Relaxed structures from a DFT study of interstitial P in CdS (F-43m)

They can include metastable forms and reference structures, such as a clean host or a free molecule. Learned potentials proposed many of the starting structures, and made any amorphous part.

A periodic cell (Cd27PS27, charge -3), relaxed in r2SCAN:
55
Lattice="-8.8163 0 8.8163 0 8.8163 8.8163 -8.8163 8.8163 0" pbc="T T T"
Cd -2.911 2.927 0.047
Cd -5.928 5.918 0.067
Cd -2.902 0.072 2.912
Cd -0.035 2.926 2.923
Cd -8.752 5.915 2.891
Cd -5.923 8.737 2.901
S -4.407 4.408 4.41
S -7.367 7.346 4.438
S -10.269 10.281 4.433
Cd -5.914 0.078 5.907
Cd -8.788 2.934 5.893
Cd -5.891 5.89 5.894
Cd -0.056 5.912 5.926
Cd -2.899 8.743 5.913
Cd -8.83 8.812 5.906
Cd -11.749 11.755 5.886
S -10.324 7.307 7.316
S -7.33 10.283 7.335
S -7.368 4.426 7.362
S -4.43 7.348 7.368
S -13.206 10.282 7.363
S -10.271 13.189 7.361
Cd -8.817 0.028 8.815
Cd -5.907 2.93 8.771
Cd -8.814 5.925 8.821
Cd -2.887 5.916 8.755
Cd -11.733 8.816 8.807
Cd -5.902 8.811 8.831
Cd -8.819 11.721 8.818
S -13.21 13.244 9.935
S -10.262 4.423 10.276
S -13.197 7.347 10.271
S -7.303 7.303 10.331
S -16.169 10.274 10.28
S -10.304 10.287 10.307
S -4.424 10.276 10.275
S -7.36 13.186 10.274
S -10.265 16.188 10.269
Cd -11.738 5.89 11.742
Cd -8.806 8.812 11.729
Cd -5.883 11.753 11.747
Cd -11.812 11.78 11.796
Cd -14.601 14.634 11.84
S -10.263 7.346 13.203
S -13.228 9.865 13.221
S -7.365 10.284 13.205
P -13.222 13.145 13.237
S -16.504 13.241 13.244
S -9.946 13.253 13.203
S -13.222 16.512 13.229
Cd -11.845 14.638 14.623
Cd -14.646 11.771 14.656
S -10.279 10.275 16.17
S -16.179 16.188 16.183
S -13.242 13.242 16.525

A periodic cell (Cd27PS27, charge -1), relaxed in r2SCAN:
55
Lattice="-8.8163 0 8.8163 0 8.8163 8.8163 -8.8163 8.8163 0" pbc="T T T"
Cd -5.908 5.899 0.019
Cd -8.812 5.905 2.925
Cd -3.005 5.946 2.942
Cd -9.247 11.656 3.367
S -7.365 7.434 4.332
S -4.394 4.368 4.388
S -10.574 9.991 4.702
Cd -5.776 6.073 5.667
Cd -0.016 5.95 5.943
Cd -5.931 11.712 5.922
Cd -3.027 2.937 5.96
Cd -8.864 8.624 6.004
S -7.218 4.524 6.988
S -4.333 7.411 7.27
S -13.213 10.094 7.343
S -10.27 13.183 7.333
S -7.365 10.17 7.377
S -10.218 7.056 7.494
Cd -5.41 3.284 8.36
Cd -2.723 6.083 8.711
Cd -8.767 0.209 8.816
Cd -11.671 8.668 8.812
Cd -5.898 8.691 8.836
Cd -8.806 11.716 8.806
Cd -8.675 5.409 8.93
Cd -2.99 11.709 8.866
S -7.122 3.334 10.101
S -12.866 13.371 10.163
S -7.327 7.156 10.272
S -13.287 7.388 10.314
S -10.242 10.191 10.264
S -4.439 10.17 10.306
S -7.355 13.191 10.291
S -10.202 16.264 10.297
S -10.458 4.321 10.443
P -16.595 10.26 10.709
Cd -14.797 14.251 11.64
Cd -8.76 8.693 11.693
Cd -14.711 9.012 11.702
Cd -5.872 11.718 11.74
Cd -11.673 11.766 11.678
Cd -11.876 17.446 11.8
S -10.297 7.354 13.229
S -7.325 10.189 13.175
S -13.189 10.384 13.202
S -10.264 13.227 13.197
S -13.354 15.886 13.174
S -16.325 13.145 13.4
Cd -11.71 8.933 14.636
Cd -8.748 11.761 14.596
Cd -14.69 17.496 14.613
Cd -11.775 14.634 14.724
S -10.274 10.386 16.115
S -13.278 13.176 16.216
S -16.195 16.21 16.219

A periodic cell (Cd27PS27, charge +1), relaxed in r2SCAN:
55
Lattice="-8.8163 0 8.8163 0 8.8163 8.8163 -8.8163 8.8163 0" pbc="T T T"
Cd -5.886 2.985 2.95
Cd -0.246 2.937 2.962
Cd -5.846 8.759 3.023
S -4.414 4.484 4.386
S -7.467 7.443 4.378
S -10.4 10.271 4.434
Cd -3.183 8.604 5.602
Cd -5.818 6.099 5.729
Cd -8.865 14.48 5.725
Cd -5.923 0.017 5.928
Cd -8.7 3.026 5.927
Cd -3.031 2.957 5.864
Cd -8.906 8.869 5.919
Cd -5.933 11.776 5.917
S -7.401 4.804 7.138
S -10.428 7.44 7.336
S -13.336 10.401 7.335
S -10.339 13.203 7.327
S -4.383 7.424 7.396
S -7.396 10.304 7.356
S -9.533 1.738 8.085
Cd -5.925 3.349 8.567
Cd -8.861 16.851 8.746
Cd -3 5.81 8.801
Cd -8.869 6.081 8.78
Cd -11.909 8.912 8.804
Cd -5.905 8.913 8.837
Cd -8.858 11.786 8.827
Cd -11.686 3.036 8.966
P -8.031 2.24 9.583
S -15.668 9.341 9.64
S -10.299 4.636 10.309
S -13.211 7.303 10.282
S -7.344 7.42 10.298
S -10.338 10.292 10.259
S -4.394 10.329 10.291
S -13.288 13.236 10.304
S -7.37 13.235 10.289
S -10.435 16.005 10.409
Cd -8.808 8.926 11.724
Cd -11.757 11.79 11.706
Cd -5.942 5.91 11.765
Cd -11.75 5.982 11.796
Cd -3.041 8.812 11.789
Cd -8.845 14.606 11.845
S -16.173 13.077 13.1
S -13.255 10.34 13.206
S -10.205 7.403 13.252
S -7.349 10.319 13.251
S -10.33 13.138 13.302
S -13.29 16.15 13.258
Cd -11.794 14.699 14.695
S -16.099 15.838 15.929
S -13.152 13.111 16.162
Cd -14.619 14.614 17.619

A periodic cell (Cd27PS27, charge +1, atomic moments summing to 1.1 μB), relaxed in r2SCAN:
55
Lattice="-8.8163 0 8.8163 0 8.8163 8.8163 -8.8163 8.8163 0" pbc="T T T"
Cd -2.948 5.885 2.978
Cd -0.282 3.235 3.216
Cd -5.595 8.57 3.228
S -4.398 4.375 4.415
S -10.294 10.236 4.419
S -7.369 7.291 4.469
Cd -11.754 5.879 5.878
Cd -5.829 5.881 5.872
Cd -0.052 5.877 5.881
Cd -8.804 8.82 5.916
Cd -11.756 11.718 5.875
Cd -5.909 11.769 5.929
S -7.372 4.465 7.279
S -10.292 7.343 7.343
S -4.386 7.362 7.329
S -13.214 10.235 7.334
S -10.294 13.187 7.34
S -7.342 10.27 7.37
Cd -5.599 3.234 8.531
Cd -0.285 8.562 8.52
Cd -8.821 5.903 8.81
Cd -2.931 5.878 8.772
Cd -11.72 8.821 8.83
Cd -5.879 8.786 8.817
Cd -8.814 11.752 8.82
Cd -2.99 11.766 8.842
Cd -5.888 14.676 8.824
S -10.351 4.466 10.261
S -13.174 7.298 10.265
S -7.347 7.326 10.285
P -16.19 9.268 10.305
S -10.266 10.271 10.291
S -4.425 10.268 10.283
S -16.139 11.263 10.307
S -7.346 13.212 10.286
S -13.16 13.282 10.305
S -10.335 16.104 10.303
Cd -2.97 8.815 11.738
Cd -11.71 11.767 11.723
Cd -8.805 14.675 11.748
Cd -5.875 5.899 11.758
Cd -8.817 8.786 11.751
Cd -5.88 11.751 11.751
S -10.306 7.363 13.243
S -7.349 10.268 13.203
S -13.204 10.353 13.248
S -10.287 13.229 13.224
S -13.215 16.155 13.227
S -16.142 13.282 13.291
Cd -8.79 11.766 14.637
Cd -5.889 8.813 14.653
Cd -11.756 8.875 14.692
S -10.305 10.352 16.139
S -16.142 16.103 16.103
S -13.223 13.229 16.163

A periodic cell (Cd27PS27, charge +3), relaxed in r2SCAN:
55
Lattice="-8.8163 0 8.8163 0 8.8163 8.8163 -8.8163 8.8163 0" pbc="T T T"
Cd -0.046 0.051 0.046
Cd -5.968 5.966 0.039
Cd -2.806 2.84 0.075
Cd -2.749 0.198 2.739
Cd -0.109 2.822 2.78
Cd -8.742 5.885 2.917
Cd -5.893 8.74 2.923
Cd -5.89 2.991 2.989
Cd -2.984 5.907 2.986
S -4.424 4.429 4.426
S -7.368 7.351 4.438
S -10.281 10.318 4.441
Cd -8.731 2.9 5.876
Cd -2.99 2.992 5.889
Cd -5.891 5.893 5.892
Cd -11.214 5.967 5.928
Cd -2.916 8.735 5.891
Cd -8.819 8.81 5.877
Cd -5.947 0.007 5.953
Cd -0.026 5.959 5.968
Cd -5.975 11.21 5.969
S -13.21 10.25 7.302
S -10.267 13.208 7.313
S -7.352 4.408 7.356
S -4.429 7.348 7.37
S -10.248 7.489 7.512
S -7.517 10.224 7.524
Cd -5.875 2.903 8.734
Cd -2.91 5.881 8.74
Cd -8.788 5.871 8.799
Cd -5.874 8.803 8.818
Cd -11.828 8.928 8.931
Cd -8.936 11.828 8.939
S -13.197 13.186 10.183
S -10.303 4.454 10.291
S -13.224 7.309 10.273
S -7.498 7.486 10.261
S -16.124 10.29 10.3
S -4.443 10.326 10.273
S -7.314 13.211 10.274
S -10.298 16.124 10.301
S -10.385 10.37 10.392
Cd -5.915 5.967 11.229
Cd -8.926 8.926 11.831
Cd -11.864 11.844 11.868
S -10.263 7.302 13.228
S -13.216 10.166 13.223
S -7.294 10.247 13.215
S -10.179 13.187 13.205
S -15.847 13.373 13.429
S -13.389 15.81 13.407
P -13.769 13.733 13.786
S -13.417 13.379 15.868
S -10.297 10.289 16.126
S -16.225 16.223 16.23

A periodic cell (Cd27PS27, charge -2, atomic moments summing to 0.6 μB), relaxed in r2SCAN:
55
Lattice="-8.8163 0 8.8163 0 8.8163 8.8163 -8.8163 8.8163 0" pbc="T T T"
Cd -5.949 5.902 0.056
Cd -2.876 0.128 2.886
Cd -5.928 8.71 2.899
S -4.408 4.397 4.41
S -7.381 7.309 4.427
S -10.242 10.306 4.433
Cd -5.942 0.131 5.933
Cd -5.888 5.875 5.886
Cd -2.896 8.715 5.913
Cd -8.832 8.801 5.891
Cd -11.751 11.749 5.885
Cd -8.833 14.705 5.935
S -10.309 7.302 7.331
S -7.334 10.246 7.342
S -7.366 4.402 7.351
S -4.426 7.318 7.37
S -13.203 10.299 7.384
S -10.263 13.184 7.354
Cd -8.82 0.056 8.813
Cd -11.751 2.951 8.828
Cd -5.885 2.952 8.804
Cd -8.814 5.886 8.822
Cd -2.872 5.898 8.767
Cd -11.748 8.804 8.807
Cd -5.888 8.796 8.836
Cd -8.816 11.711 8.817
S -13.142 13.203 10.031
S -10.268 4.399 10.285
S -13.204 7.317 10.268
S -7.313 7.292 10.321
S -10.295 10.249 10.3
S -16.154 10.28 10.293
S -4.429 10.296 10.253
S -7.369 13.183 10.283
S -10.269 16.204 10.262
Cd -11.744 5.873 11.749
Cd -8.801 8.797 11.745
Cd -5.884 11.747 11.748
Cd -8.795 14.712 11.694
Cd -11.829 11.699 11.791
Cd -17.62 11.772 11.763
Cd -14.579 14.751 11.829
S -10.082 13.211 13.138
S -10.251 7.308 13.212
S -13.23 9.914 13.222
S -7.391 10.307 13.204
P -13.209 13.265 13.242
S -13.225 16.61 13.227
S -16.36 13.2 13.309
Cd -11.86 14.77 14.64
Cd -14.621 11.696 14.662
Cd -8.833 11.778 14.684
S -10.298 10.285 16.154
S -16.18 16.203 16.188
S -13.316 13.205 16.43

A periodic cell (Cd27PS27, atomic moments summing to 0.6 μB), relaxed in r2SCAN:
55
Lattice="-8.8163 0 8.8163 0 8.8163 8.8163 -8.8163 8.8163 0" pbc="T T T"
Cd -5.912 5.902 0.023
Cd -3.019 5.942 2.959
Cd -0.333 3.062 3.261
S -4.386 4.342 4.391
S -7.353 7.331 4.388
S -10.379 10.102 4.507
Cd -5.789 5.96 5.749
Cd -11.762 11.711 5.88
Cd -5.914 11.727 5.937
Cd -0.027 5.948 5.959
Cd -8.816 8.685 5.95
S -7.268 4.463 7.118
S -4.356 7.358 7.298
S -13.176 10.14 7.31
S -10.271 13.158 7.325
S -10.252 7.181 7.416
S -7.351 10.192 7.372
Cd -5.444 3.254 8.402
Cd -2.803 5.966 8.729
Cd -11.694 8.717 8.834
Cd -5.89 8.707 8.828
Cd -8.8 11.716 8.811
Cd -3.016 11.73 8.838
Cd -8.768 5.62 8.851
S -7.233 3.166 10.203
S -12.992 13.302 10.22
S -7.334 7.184 10.274
S -13.277 7.382 10.308
S -10.244 10.209 10.276
S -4.432 10.192 10.29
S -7.345 13.185 10.284
S -10.259 16.152 10.298
S -10.452 4.399 10.351
P -16.468 10.028 10.58
Cd -8.777 8.712 11.714
Cd -11.683 11.739 11.711
Cd -5.873 11.716 11.736
Cd -14.726 14.458 11.725
Cd -8.805 14.674 11.748
Cd -14.648 8.883 11.845
Cd -11.827 17.509 11.756
S -10.298 7.34 13.233
S -7.335 10.209 13.181
S -13.189 10.365 13.242
S -10.274 13.209 13.214
S -13.286 16.011 13.207
S -16.24 13.223 13.387
Cd -8.772 11.735 14.615
Cd -14.714 17.546 14.642
Cd -11.735 8.873 14.659
Cd -11.766 14.642 14.708
S -10.319 10.37 16.114
S -13.273 13.218 16.198
S -16.193 16.21 16.219
Cd -8.933 8.893 17.578

A periodic cell (Cd27PS27, charge +2, atomic moments summing to 0.5 μB), relaxed in r2SCAN:
55
Lattice="-8.8163 0 8.8163 0 8.8163 8.8163 -8.8163 8.8163 0" pbc="T T T"
Cd -3.043 3.09 0.159
Cd -5.911 2.975 2.967
Cd -3.116 6.112 3.031
Cd -5.89 8.832 3.037
Cd -0.431 3.268 3.079
S -4.455 4.473 4.424
S -7.402 7.389 4.407
S -10.316 10.261 4.36
Cd -0.048 5.725 5.75
Cd -3.185 8.647 5.711
Cd -2.941 2.972 5.784
Cd -8.667 3.036 5.906
Cd -5.884 5.997 5.875
Cd -8.858 8.864 5.896
Cd -5.95 11.778 5.904
S -13.133 10.222 7.197
S -10.299 7.348 7.314
S -7.387 10.303 7.349
S -10.325 13.212 7.321
S -7.284 4.529 7.389
S -4.402 7.393 7.443
Cd -5.573 3.075 8.532
Cd -8.843 16.867 8.641
Cd -8.826 5.992 8.837
Cd -11.751 8.814 8.79
Cd -5.935 8.896 8.846
Cd -8.854 11.78 8.815
Cd -11.792 14.626 8.831
Cd -5.818 14.618 8.814
P -8.464 2.274 9.568
S -15.761 9.725 9.62
S -13.322 7.435 10.243
S -10.504 4.743 10.306
S -7.353 7.396 10.318
S -10.306 10.277 10.262
S -4.436 10.313 10.309
S -13.239 13.175 10.322
S -7.364 13.221 10.276
S -10.343 16.029 10.371
Cd -5.905 5.899 11.721
Cd -2.99 8.824 11.726
Cd -8.831 8.884 11.747
Cd -11.703 11.756 11.745
Cd -8.81 14.605 11.834
S -16.168 13.133 13.104
S -13.242 10.347 13.236
S -13.211 16.114 13.175
S -10.261 7.416 13.285
S -7.361 10.289 13.256
S -10.279 13.142 13.307
Cd -5.86 8.791 14.618
Cd -11.754 14.709 14.676
S -16.044 15.891 15.924
S -13.194 13.172 16.111
S -9.757 10.49 16.823

A periodic cell (Cd27PS27, charge +3), relaxed in r2SCAN:
55
Lattice="-8.8163 0 8.8163 0 8.8163 8.8163 -8.8163 8.8163 0" pbc="T T T"
Cd -0.204 0.323 0.176
Cd -5.972 5.862 0.691
Cd -0.184 2.781 2.635
Cd -2.818 0.243 2.688
Cd -5.878 2.893 2.991
Cd -8.948 5.917 3.047
Cd -2.871 5.864 3.046
Cd -5.855 8.78 2.965
S -4.406 4.396 4.397
S -7.361 7.346 4.384
S -10.22 10.353 4.384
Cd -5.714 0.177 5.729
Cd -8.802 3.03 5.81
Cd -5.865 5.898 5.837
Cd -8.945 8.685 5.829
Cd -2.922 2.991 5.863
Cd -2.854 8.687 5.872
Cd -5.969 11.018 5.892
Cd -8.788 14.615 5.927
S -7.351 4.436 7.288
S -10.428 7.276 7.322
S -4.399 7.334 7.326
S -13.184 10.324 7.338
S -7.559 10.025 7.442
S -10.217 13.188 7.353
S -5.162 12.787 7.755
Cd -11.715 3.021 8.718
Cd -5.854 3.028 8.706
Cd -8.799 5.924 8.704
Cd -2.914 5.875 8.74
Cd -11.752 8.86 8.79
Cd -5.865 8.739 8.855
Cd -8.836 11.705 8.856
S -4.444 10.405 10.145
S -10.29 4.482 10.212
S -13.174 13.203 10.213
S -10.228 16.173 10.194
S -7.391 7.293 10.278
S -10.299 10.234 10.313
S -16.045 10.31 10.258
S -13.097 7.369 10.381
S -7.554 13.126 10.511
Cd -5.702 5.996 11.554
Cd -8.794 8.811 11.737
Cd -11.751 11.761 11.698
S -13.174 16.476 12.882
S -13.093 10.166 13.186
S -7.394 10.269 13.244
S -10.121 7.264 13.272
S -10.425 13.231 13.264
S -15.497 13.374 13.63
Cd -11.76 15.013 14.354
P -14.217 14.242 15.099
S -15.492 15.719 15.96
S -10.293 10.338 16.069

A periodic cell (Cd27PS27, charge +2, atomic moments summing to 0.5 μB), relaxed in r2SCAN:
55
Lattice="-8.8163 0 8.8163 0 8.8163 8.8163 -8.8163 8.8163 0" pbc="T T T"
Cd -5.875 8.806 2.984
S -3.842 3.76 3.986
S -10.033 9.994 4.26
S -7.259 7.186 4.384
P -5.229 3.661 5.496
Cd -8.674 8.652 5.894
Cd -2.973 8.805 5.893
Cd -10.991 11.566 5.851
Cd -5.903 11.72 5.888
Cd -6.189 5.997 6.275
S -13.445 10.906 6.778
S -10.37 7.351 7.293
S -4.381 7.266 7.364
S -7.344 10.208 7.357
S -10.157 13.263 7.384
S -7.68 4.386 7.519
Cd -5.92 8.691 8.801
Cd -8.74 11.735 8.823
Cd -2.944 11.682 8.804
Cd -11.756 14.632 8.842
Cd -8.822 17.584 8.792
Cd -6.027 3.065 8.886
Cd -9.056 5.906 8.954
Cd -11.569 8.626 9.029
S -4.367 10.091 10.194
S -16.099 10.185 10.228
S -10.239 16.068 10.247
S -13.272 7.319 10.271
S -7.439 7.312 10.3
S -10.345 10.357 10.259
S -13.266 13.213 10.287
S -7.307 13.215 10.283
S -10.375 4.307 10.369
Cd -6.002 11.463 11.461
Cd -11.735 5.968 11.734
Cd -8.933 8.792 11.728
Cd -17.542 11.698 11.672
Cd -11.735 17.511 11.708
Cd -5.929 5.874 11.76
Cd -11.843 11.766 11.788
Cd -8.836 14.631 11.76
S -7.487 10.285 13.146
S -13.241 10.248 13.246
S -16.173 13.165 13.219
S -10.35 13.22 13.21
S -13.251 16.147 13.213
S -10.313 7.313 13.266
Cd -5.979 8.814 14.524
Cd -8.943 11.738 14.676
Cd -11.843 14.649 14.681
Cd -17.533 14.74 14.674
S -16.077 16.195 16.146
S -10.295 10.208 16.167
S -13.223 13.144 16.169
Cd -14.679 14.644 17.568

A periodic cell (Cd27PS27, charge +1), relaxed in r2SCAN:
55
Lattice="-8.8163 0 8.8163 0 8.8163 8.8163 -8.8163 8.8163 0" pbc="T T T"
Cd -3.057 3.081 0.049
P -7.816 8.123 0.567
Cd -5.906 3.025 2.973
Cd -5.723 8.706 2.981
Cd -3.185 0.099 3.137
S -4.348 4.426 4.412
S -7.35 7.359 4.375
S -10.242 10.26 4.368
Cd -3.071 8.784 5.737
Cd -11.719 5.902 5.819
Cd -5.912 5.867 5.82
Cd -11.6 11.848 5.838
Cd -5.794 0.222 5.859
Cd -8.787 8.813 5.883
Cd -5.901 11.758 5.864
S -7.373 4.399 7.303
S -10.263 7.334 7.322
S -4.457 7.342 7.308
S -13.041 10.341 7.31
S -7.344 10.291 7.343
S -10.221 13.311 7.394
Cd -5.844 2.925 8.621
Cd -3.178 5.709 8.763
Cd -8.786 5.905 8.795
Cd -11.666 8.828 8.821
Cd -5.878 8.841 8.818
Cd -1.282 8.795 8.769
Cd -8.783 11.765 8.827
Cd -14.486 5.801 8.934
S -15.968 10.079 10.116
S -10.199 4.356 10.263
S -13.024 7.302 10.334
S -7.348 7.363 10.283
S -10.254 10.315 10.301
S -4.459 10.346 10.303
S -13.387 13.098 10.301
S -7.337 13.261 10.271
S -10.88 15.977 10.517
Cd -8.825 14.881 11.571
Cd -5.924 5.877 11.75
Cd -17.587 11.675 11.695
Cd -11.728 11.819 11.734
Cd -11.58 5.839 11.818
Cd -8.789 8.854 11.756
S -10.251 13.317 13.123
S -7.366 10.344 13.241
S -13.253 10.351 13.158
S -16.213 13.201 13.218
S -10.191 7.374 13.301
S -13.375 16.133 13.329
Cd -8.874 11.841 14.624
Cd -17.53 14.765 14.776
S -10.606 10.492 15.961
S -13.232 13.254 16.077
S -15.851 16.267 16.275

A periodic cell (Cd27PS27, charge +1), relaxed in r2SCAN:
55
Lattice="-8.8163 0 8.8163 0 8.8163 8.8163 -8.8163 8.8163 0" pbc="T T T"
Cd -5.953 5.921 0.1
Cd -8.813 8.846 0.082
Cd -5.821 2.911 2.949
Cd -8.587 5.983 2.871
Cd -8.828 11.699 2.924
S -4.354 4.374 4.4
S -7.118 7.378 4.373
S -10.27 10.243 4.42
P -10.676 6.484 5.181
Cd -8.659 8.835 5.76
Cd -5.98 11.643 5.844
Cd -5.75 5.883 5.885
Cd -11.696 11.763 5.873
Cd -6.107 0.228 5.958
Cd -8.709 2.932 6.103
S -10.099 7.169 7.183
S -13.159 10.239 7.323
S -7.131 4.366 7.41
S -4.342 7.353 7.384
S -7.36 10.228 7.389
S -10.255 13.222 7.352
Cd -11.704 8.749 8.741
Cd -8.755 5.681 8.8
Cd -5.832 8.811 8.838
Cd -8.822 11.742 8.812
Cd -2.968 11.739 8.838
Cd -11.686 14.711 8.829
Cd -14.511 11.712 8.908
S -7.497 7.383 10.14
S -13.126 7.31 10.249
S -10.288 4.359 10.279
S -4.365 10.238 10.318
S -16.077 10.279 10.312
S -10.33 10.285 10.268
S -7.324 13.149 10.295
S -10.248 16.146 10.337
S -13.138 13.272 10.375
Cd -6.104 5.84 11.55
Cd -8.844 8.831 11.742
Cd -14.498 8.878 11.722
Cd -11.7 5.861 11.777
Cd -11.651 11.84 11.836
Cd -11.764 17.536 11.853
S -13.829 16.475 12.951
S -10.255 7.34 13.236
S -7.485 10.415 13.181
S -16.183 13.19 13.205
S -13.11 10.344 13.267
S -9.982 13.334 13.354
Cd -13.023 14.759 14.556
Cd -11.695 8.811 14.724
Cd -17.603 14.702 14.704
S -10.273 10.291 16.223
S -16.182 16.185 16.21
S -13.457 13.102 16.273

A periodic cell (Cd27PS27, charge +1, atomic moments summing to 1.1 μB), relaxed in r2SCAN:
55
Lattice="-8.8163 0 8.8163 0 8.8163 8.8163 -8.8163 8.8163 0" pbc="T T T"
Cd -2.977 2.963 0.031
Cd -0.338 0.326 0.273
Cd -5.656 5.694 0.272
Cd -2.934 0.067 2.911
Cd -5.916 2.978 2.966
Cd -0.094 2.996 3.012
Cd -8.863 5.919 2.978
Cd -2.943 5.865 3.034
Cd -5.922 8.861 2.986
S -7.388 7.371 4.423
S -4.455 4.413 4.461
S -10.344 10.308 4.459
Cd -5.674 0.193 5.585
Cd -0.284 5.693 5.714
Cd -8.856 3.012 5.886
Cd -2.992 2.958 5.936
Cd -11.769 5.913 5.885
Cd -5.941 5.909 5.897
Cd -8.852 8.843 5.899
Cd -3.048 8.849 5.903
Cd -5.929 11.786 5.908
S -7.399 4.433 7.37
S -10.317 7.36 7.364
S -4.483 7.373 7.368
S -13.274 10.28 7.38
S -7.385 10.305 7.366
S -10.353 13.226 7.424
P -15.802 7.933 8.308
Cd -5.952 2.964 8.819
Cd -8.868 5.9 8.847
Cd -3.046 5.915 8.829
Cd -11.756 8.841 8.831
Cd -8.842 11.754 8.84
Cd -5.934 8.852 8.85
S -10.339 4.427 10.317
S -7.397 7.364 10.305
S -10.328 10.316 10.309
S -4.455 10.319 10.305
S -13.28 13.219 10.28
S -7.407 13.235 10.325
S -10.349 16.147 10.297
S -13.156 7.397 10.411
S -16.206 10.402 10.411
Cd -5.92 5.894 11.732
Cd -8.857 8.846 11.748
Cd -11.813 11.79 11.762
S -13.152 16.143 13.116
S -13.271 10.331 13.249
S -7.417 10.33 13.223
S -16.188 13.217 13.209
S -10.332 13.239 13.223
S -10.342 7.421 13.257
S -15.766 15.69 15.418
S -10.364 10.342 16.129
S -13.213 13.217 16.169

A periodic cell (Cd27PS27, atomic moments summing to 0.6 μB), relaxed in r2SCAN:
55
Lattice="-8.8163 0 8.8163 0 8.8163 8.8163 -8.8163 8.8163 0" pbc="T T T"
Cd -0.034 0.028 0.019
Cd -5.948 5.894 0.061
Cd -2.988 5.919 2.939
Cd -5.905 2.951 2.983
Cd -8.872 5.947 3.059
S -7.192 7.423 4.251
S -4.44 4.444 4.423
S -10.345 10.349 4.38
Cd -8.518 9.214 5.611
Cd -5.968 11.737 5.81
Cd -8.853 2.97 5.917
Cd -2.964 3.019 5.889
Cd -5.941 5.923 5.88
Cd -14.701 8.833 5.931
Cd -2.987 8.853 5.885
S -9.175 7.007 6.55
S -13.188 10.302 7.346
S -7.276 4.326 7.372
S -4.454 7.372 7.354
S -7.355 10.39 7.449
S -10.316 13.283 7.365
P -10.868 6.962 7.723
Cd -2.976 5.94 8.835
Cd -5.919 8.826 8.833
Cd -14.636 11.735 8.835
Cd -3.015 11.713 8.849
Cd -8.735 5.737 8.926
Cd -11.669 9.001 8.895
Cd -8.832 11.9 8.87
S -13.202 7.362 10.225
S -10.362 4.37 10.312
S -7.404 7.368 10.311
S -16.183 10.319 10.27
S -13.245 13.262 10.301
S -10.301 16.177 10.319
S -4.457 10.245 10.358
S -10.241 10.399 10.37
S -7.388 13.277 10.405
Cd -14.599 8.878 11.613
Cd -8.842 2.966 11.726
Cd -5.921 5.91 11.751
Cd -8.836 8.857 11.813
Cd -11.785 11.825 11.784
Cd -11.787 17.597 11.803
S -10.333 7.37 13.234
S -13.247 10.311 13.21
S -16.225 13.252 13.211
S -7.361 10.296 13.288
S -10.348 13.228 13.279
S -13.276 16.137 13.263
Cd -8.848 5.932 14.702
Cd -12.054 14.463 14.722
S -10.329 10.29 16.185
S -16.192 16.177 16.194
S -13.457 13.05 16.273

A periodic cell (Cd27PS27, charge -1), relaxed in r2SCAN:
55
Lattice="-8.8163 0 8.8163 0 8.8163 8.8163 -8.8163 8.8163 0" pbc="T T T"
Cd -2.885 2.906 0.025
Cd -0.385 0.377 0.447
Cd -11.68 8.834 2.885
Cd -2.942 5.9 2.964
Cd -0.1 3.279 3.259
S -7.34 7.277 4.328
S -4.4 4.377 4.383
S -10.28 10.28 4.415
Cd -5.917 5.81 5.843
Cd -8.787 8.771 5.809
Cd -3.038 8.807 5.804
Cd -2.89 2.985 5.87
S -13.102 10.229 7.192
S -7.344 4.281 7.304
S -10.236 7.247 7.263
S -4.44 7.284 7.303
S -7.321 10.245 7.28
S -10.261 13.246 7.339
S -15.796 8.634 8.485
Cd -11.754 8.728 8.713
Cd -14.865 11.36 8.688
Cd -8.784 5.798 8.768
Cd -3.042 5.776 8.8
Cd -5.879 8.784 8.779
Cd -8.795 11.73 8.753
S -13.317 12.999 10.116
S -13.157 7.24 10.233
S -7.317 7.266 10.242
S -10.254 10.194 10.186
S -7.283 13.15 10.221
S -10.302 4.43 10.298
S -4.394 10.239 10.255
S -10.343 16.033 10.267
S -16.315 10.623 10.68
Cd -14.816 8.738 11.489
Cd -11.782 11.666 11.634
Cd -14.652 14.539 11.64
Cd -8.79 8.771 11.701
Cd -5.864 11.722 11.737
Cd -8.781 14.607 11.681
S -13.005 15.959 12.971
S -13.286 10.173 13.063
S -10.21 13.038 13.104
S -10.295 7.365 13.211
S -7.266 10.18 13.165
S -16.109 13.413 13.397
Cd -14.414 17.497 14.404
Cd -14.668 11.691 14.564
Cd -11.644 14.558 14.582
Cd -8.774 11.598 14.654
Cd -8.849 6.137 14.884
P -15.639 15.921 15.878
S -13.051 13.012 16.019
S -10.363 10.23 16.105
Cd -14.5 14.466 17.527

A periodic cell (Cd27PS27, charge -1), relaxed in r2SCAN:
55
Lattice="-8.8163 0 8.8163 0 8.8163 8.8163 -8.8163 8.8163 0" pbc="T T T"
Cd -5.927 5.89 0.097
Cd -8.851 8.83 0.054
Cd -5.96 2.996 3.012
Cd -3.067 5.872 3.004
Cd -8.789 11.718 2.976
Cd -8.882 6.041 3.199
S -6.984 7.506 4.031
S -10.403 10.379 4.419
S -4.592 4.517 4.518
Cd -8.448 9.244 5.453
Cd -5.912 11.738 5.837
Cd -5.905 0.031 5.921
Cd -3.035 3.087 5.876
Cd -3.005 8.822 5.904
Cd -8.888 2.982 5.954
Cd -6.216 6.05 5.983
S -9.006 7.014 6.178
S -13.208 10.316 7.339
S -4.501 7.369 7.374
S -7.379 10.389 7.409
S -10.332 13.294 7.372
S -7.381 4.323 7.483
P -10.527 6.908 7.635
Cd -11.508 8.933 8.611
Cd -2.988 5.957 8.848
Cd -6.011 8.8 8.841
Cd -14.646 11.756 8.831
Cd -3.052 11.671 8.902
Cd -8.82 11.907 8.871
Cd -8.936 5.663 9.078
S -13.018 7.332 10.085
S -7.428 7.301 10.339
S -16.148 10.301 10.278
S -10.257 10.35 10.292
S -13.236 13.255 10.31
S -4.558 10.23 10.386
S -7.437 13.327 10.424
S -10.326 16.191 10.361
S -10.456 4.216 10.499
Cd -14.355 8.923 11.433
Cd -11.734 11.801 11.742
Cd -5.899 5.91 11.774
Cd -8.863 8.839 11.782
Cd -11.829 17.628 11.828
S -10.348 7.349 13.24
S -13.199 10.322 13.205
S -16.199 13.241 13.245
S -7.417 10.292 13.293
S -10.373 13.202 13.272
S -13.281 16.131 13.295
Cd -8.844 5.931 14.712
Cd -11.975 14.555 14.816
S -10.354 10.263 16.219
S -16.187 16.172 16.214
S -13.415 13.068 16.294
